Relaxed structures: Sc3Ru2Al

Films of Sc3Ru2Al with (110) faces were cut to different thicknesses. Each has the bulk's composition, and bare surfaces. The in-plane lattice was held at the bulk's, and all atoms relaxed.

Sc3Ru2Al (P4/mmm), relaxed in PBEsol:
{"group": "P4/mmm", "cell": {"a": 3.232, "c": 9.747}, "sites": [["Al", "1d", 0.5, 0.5, 0.5], ["Ru", "2h", 0.5, 0.5, 0.1656], ["Sc", "1a", 0, 0, 0], ["Sc", "2g", 0, 0, 0.3121]]}

Sc3Ru2Al (P4/mmm), relaxed in r2SCAN+SOC:
{"group": "P4/mmm", "cell": {"a": 3.264, "c": 9.804}, "sites": [["Al", "1d", 0.5, 0.5, 0.5], ["Ru", "2h", 0.5, 0.5, 0.1661], ["Sc", "1a", 0, 0, 0], ["Sc", "2g", 0, 0, 0.312]]}

The (110) surface of Sc3Ru2Al (P4/mmm), 4.6 Å film, relaxed in r2SCAN:
12
Lattice="9.8052 0 0 0 4.6158 0 0 0 15.2856" pbc="T T F"
Sc 3.003 2.308 6.446
Sc 6.802 2.308 6.446
Sc 0 2.308 6.531
Ru 1.674 0 6.655
Al 4.903 0 6.685
Ru 8.131 0 6.655
Ru 1.674 2.308 8.63
Al 4.903 2.308 8.6
Ru 8.131 2.308 8.63
Sc 0 0 8.755
Sc 3.003 0 8.839
Sc 6.802 0 8.839

The (110) surface of Sc3Ru2Al (P4/mmm), 4.6 Å film, relaxed in PBEsol:
12
Lattice="9.7466 0 0 0 4.5713 0 0 0 15.2856" pbc="T T F"
Sc 2.988 2.286 6.444
Sc 6.758 2.286 6.444
Sc 0 2.286 6.531
Ru 1.658 0 6.681
Al 4.873 0 6.692
Ru 8.089 0 6.681
Ru 1.658 2.286 8.605
Al 4.873 2.286 8.593
Ru 8.089 2.286 8.605
Sc 0 0 8.755
Sc 2.988 0 8.841
Sc 6.758 0 8.841

The (110) surface of Sc3Ru2Al (P4/mmm), 4.6 Å film, relaxed in r2SCAN+SOC:
12
Lattice="9.8039 0 0 0 4.6164 0 0 0 15.2856" pbc="T T F"
Sc 3.004 2.308 6.445
Sc 6.8 2.308 6.445
Sc 0 2.308 6.53
Ru 1.674 0 6.656
Al 4.902 0 6.685
Ru 8.13 0 6.656
Ru 1.674 2.308 8.629
Al 4.902 2.308 8.601
Ru 8.13 2.308 8.629
Sc 0 0 8.756
Sc 3.004 0 8.841
Sc 6.8 0 8.841

The (110) surface of Sc3Ru2Al (P4/mmm), 6.9 Å film, relaxed in r2SCAN:
18
Lattice="9.8052 0 0 0 4.6158 0 0 0 17.5712" pbc="T T F"
Sc 3.084 2.308 6.429
Sc 6.721 2.308 6.429
Al 4.903 0 6.503
Ru 1.644 0 6.615
Ru 8.161 0 6.615
Sc 0 2.308 6.585
Sc 0 0 8.786
Sc 3.079 0 8.786
Sc 6.726 0 8.786
Ru 1.671 2.308 8.786
Al 4.903 2.308 8.786
Ru 8.134 2.308 8.786
Ru 1.644 0 10.957
Ru 8.161 0 10.957
Sc 0 2.308 10.987
Al 4.903 0 11.068
Sc 3.084 2.308 11.142
Sc 6.721 2.308 11.142

The (110) surface of Sc3Ru2Al (P4/mmm), 6.9 Å film, relaxed in PBEsol:
18
Lattice="9.7466 0 0 0 4.5713 0 0 0 17.5712" pbc="T T F"
Sc 3.05 2.286 6.435
Sc 6.697 2.286 6.435
Al 4.873 0 6.529
Ru 1.632 0 6.647
Ru 8.115 0 6.647
Sc 0 2.286 6.597
Sc 0 0 8.786
Sc 3.063 0 8.786
Sc 6.684 0 8.786
Ru 1.66 2.286 8.786
Al 4.873 2.286 8.786
Ru 8.087 2.286 8.786
Ru 1.632 0 10.924
Ru 8.115 0 10.924
Al 4.873 0 11.042
Sc 0 2.286 10.974
Sc 3.05 2.286 11.136
Sc 6.697 2.286 11.136

The (110) surface of Sc3Ru2Al (P4/mmm), 6.9 Å film, relaxed in r2SCAN+SOC:
18
Lattice="9.8039 0 0 0 4.6164 0 0 0 17.5712" pbc="T T F"
Sc 3.085 2.308 6.428
Sc 6.719 2.308 6.428
Al 4.902 0 6.502
Ru 1.643 0 6.614
Ru 8.161 0 6.614
Sc 0 2.308 6.584
Sc 0 0 8.786
Sc 3.08 0 8.786
Sc 6.724 0 8.786
Ru 1.672 2.308 8.786
Al 4.902 2.308 8.786
Ru 8.132 2.308 8.786
Ru 1.643 0 10.957
Ru 8.161 0 10.957
Sc 0 2.308 10.987
Al 4.902 0 11.07
Sc 3.085 2.308 11.143
Sc 6.719 2.308 11.143

The (110) surface of Sc3Ru2Al (P4/mmm), 9.1 Å film, relaxed in r2SCAN:
24
Lattice="9.8052 0 0 0 4.6158 0 0 0 19.8568" pbc="T T F"
Sc 3.056 2.308 6.384
Sc 6.749 2.308 6.384
Al 4.903 0 6.521
Ru 1.624 0 6.619
Ru 8.182 0 6.619
Sc 0 2.308 6.604
Al 4.903 2.308 8.672
Sc 0 0 8.807
Sc 3.081 0 8.774
Sc 6.724 0 8.774
Ru 1.665 2.308 8.763
Ru 8.14 2.308 8.763
Sc 0 2.308 11.05
Ru 1.665 0 11.094
Ru 8.14 0 11.094
Sc 3.081 2.308 11.083
Sc 6.724 2.308 11.083
Al 4.903 0 11.185
Ru 1.624 2.308 13.238
Ru 8.182 2.308 13.238
Sc 0 0 13.253
Al 4.903 2.308 13.336
Sc 3.056 0 13.473
Sc 6.749 0 13.473

The (110) surface of Sc3Ru2Al (P4/mmm), 9.1 Å film, relaxed in PBEsol:
24
Lattice="9.7466 0 0 0 4.5713 0 0 0 19.8568" pbc="T T F"
Sc 3.024 2.286 6.402
Sc 6.723 2.286 6.402
Al 4.873 0 6.552
Sc 0 2.286 6.625
Ru 1.609 0 6.663
Ru 8.137 0 6.663
Al 4.873 2.286 8.677
Sc 0 0 8.823
Sc 3.066 0 8.786
Sc 6.68 0 8.786
Ru 1.653 2.286 8.77
Ru 8.093 2.286 8.77
Sc 0 2.286 11.034
Ru 1.653 0 11.087
Ru 8.093 0 11.087
Sc 3.066 2.286 11.071
Sc 6.68 2.286 11.071
Al 4.873 0 11.179
Sc 0 0 13.231
Ru 1.609 2.286 13.193
Ru 8.137 2.286 13.193
Al 4.873 2.286 13.305
Sc 3.024 0 13.454
Sc 6.723 0 13.454

The (110) surface of Sc3Ru2Al (P4/mmm), 9.1 Å film, relaxed in r2SCAN+SOC:
24
Lattice="9.8039 0 0 0 4.6164 0 0 0 19.8568" pbc="T T F"
Sc 3.057 2.308 6.383
Sc 6.747 2.308 6.383
Al 4.902 0 6.521
Ru 1.623 0 6.618
Ru 8.18 0 6.618
Sc 0 2.308 6.604
Al 4.902 2.308 8.672
Sc 0 0 8.807
Sc 3.082 0 8.774
Sc 6.722 0 8.774
Ru 1.665 2.308 8.763
Ru 8.138 2.308 8.763
Sc 0 2.308 11.05
Ru 1.665 0 11.094
Ru 8.138 0 11.094
Sc 3.082 2.308 11.083
Sc 6.722 2.308 11.083
Al 4.902 0 11.185
Ru 1.623 2.308 13.239
Ru 8.18 2.308 13.239
Sc 0 0 13.253
Al 4.902 2.308 13.336
Sc 3.057 0 13.474
Sc 6.747 0 13.474
